Orthorhombic CuCoSnS4 from first principles

The starting structure is a calculated one from the Alexandria database (agm005062720).

We optimised the atoms and lattice with plane-wave r2SCAN in our DFT code, keeping the symmetry. We then ran the hybrid HSE06 (VASP) on the result. For comparison we relaxed it with PBEsol (our DFT code).

Computing times, on virtual CPUs of a shared AMD EPYC server
Method | k-points | One run
r2SCAN (our DFT code) | 6×6×6 | 2 min on 1 CPU
PBEsol (our DFT code) | 6×6×6 | 80 s on 1 CPU
r2SCAN+rVV10 (our DFT code) | 6×6×6 | 70 s on 4 CPUs
HSE06 (VASP) | 3×3×3 | not given
HSE12s (VASP) | 3×3×3 | not given
PBEsol+DMFT (w2dynamics) | 6×6×6 | not given
One run is the wall time to compute the 14-atom cell from scratch, at fixed geometry with those k-points, plus any analysis of its bands, orbitals and charges, which differs between methods. DMFT's k-points and times are for primitive cells, which can have fewer atoms, and one run covers its bands and all the iterations of its loop.

The properties listed below are for a state with no moment on Co. The formation energy's elemental references include the S8 molecule.

data_CuCoSnS4
_symmetry_space_group_name_H-M 'Imma'
_symmetry_Int_Tables_number 74
_cell_length_a 7.002
_cell_length_b 7.135
_cell_length_c 9.989
_cell_angle_alpha 90
_cell_angle_beta 90
_cell_angle_gamma 90
loop_
_atom_site_label
_atom_site_fract_x
_atom_site_fract_y
_atom_site_fract_z
S1 0 0.0318 0.7481
S2 0.2453 0.25 0.5196
Co1 0.25 0.25 0.75
Cu1 0 0.25 0.3679
Sn1 0 0 0

Co has 6 S at 2.30 to 2.34 Å; Cu has 4 S at 2.29 to 2.32 Å; Sn has 6 S at 2.53 Å.

Property | Method and value
Band gap (eV) | r2SCAN gives 0.56, HSE06 gives 1.40, PBEsol gives 0.18
Formation energy (eV/atom) | r2SCAN gives −0.517, PBEsol gives −0.464
Volume per atom (Å³) | r2SCAN gives 17.82, PBEsol gives 17.35
Bulk modulus (GPa) | r2SCAN gives 96, PBEsol gives 99
Harmonic-mean hole mass (m_e) | r2SCAN gives 2.05
Shear modulus (GPa) | r2SCAN gives 52, PBEsol gives 48

In r2SCAN the gap is indirect; the conduction edge is mainly Co d. BEEF-vdW in the program VASP disagrees on the harmonic-mean hole mass, giving 1.31 m_e. Dynamical mean-field theory (PBEsol+DMFT in w2dynamics; U = 7.3 eV and J = 0.88 eV on Co d; a static U of 3 eV on S p) describes the paramagnet at 600 K. Such results depend on U and J, and a gap is typically 0.6 eV off. The paramagnet is an insulator, whose states are 21% Co d just below the gap and 48% just above. It has a gap of about 0.2 eV and no large unscreened d moment.

At 0 K, PBEsol finds no imaginary vibration at the zone centre.